Tetragonal Pt2NiCu3 from first principles

The starting structure is a calculated one from the Alexandria database (agm005666815).

Method
Our DFT code relaxed the cell in r2SCAN, with our DFT code's soft PAW datasets, plane waves to 500 eV, Gaussian smearing of 0.1 eV. That geometry also served for the hybrid HSE06 (our DFT code). A copy was also relaxed with PBEsol (our DFT code).

Computing times, on virtual CPUs of a shared AMD EPYC server
Method | k-points | One run
r2SCAN (our DFT code) | 8×8×8 | 1.8 min on 1 CPU
r2SCAN (VASP) | 8×8×8 | not given
PBEsol (our DFT code) | 8×8×8 | 62 s on 1 CPU
r2SCAN+rVV10 (our DFT code) | 8×8×8 | 64 s on 1 CPU
HSE06 (our DFT code) | 8×8×8 | 2 min on 16 CPUs
One run is the wall time to compute the 12-atom cell from scratch, at fixed geometry with those k-points, plus any analysis of its bands, orbitals and charges, which differs between methods.

The properties listed below are for a state with no moment on Ni. HSE06 tends to make a metal's bands too wide and its moments too large, so a GGA is often nearer to measurement. The density of states is a broadened average over interpolated bands, and can be 20% or more from the value at the Fermi level itself.

Structure
The crystal is tetragonal (I41/amd). Its primitive cell in extended XYZ format, in Å:
12
Lattice="0 -3.7139 0 -3.7139 0 0 1.857 -1.857 -11.031" pbc="T T T"
Ni 0 -1.857 -5.515
Ni -1.857 -1.857 0
Cu 0 0 0
Cu -1.857 -3.714 -5.515
Cu 0 -3.714 -3.709
Cu -1.857 -3.714 -1.806
Cu -1.857 -3.714 -9.225
Cu -1.857 -1.857 -7.322
Pt 0 -3.714 -7.276
Pt 0 -1.857 -9.271
Pt 0 -1.857 -1.76
Pt -1.857 -1.857 -3.755

Properties
Property | Method and value
Formation energy (eV/atom) | r2SCAN gives −0.097, PBEsol gives −0.079
Volume per atom (Å³) | r2SCAN gives 12.68, PBEsol gives 12.50
Bulk modulus (GPa) | PBEsol gives 218
Density of states within 0.4 eV of E_F (states/eV per atom) | r2SCAN gives 0.85, HSE06 gives 0.45, PBEsol gives 0.94
Shear modulus (GPa) | PBEsol gives 66
Debye temperature from elasticity (K) | PBEsol gives 312

It has no band gap in r2SCAN, and the states at the Fermi level are mainly Pt d and Ni d. It has none in HSE06 either.

Stability
At 0 K, PBEsol finds no imaginary vibration at the zone centre.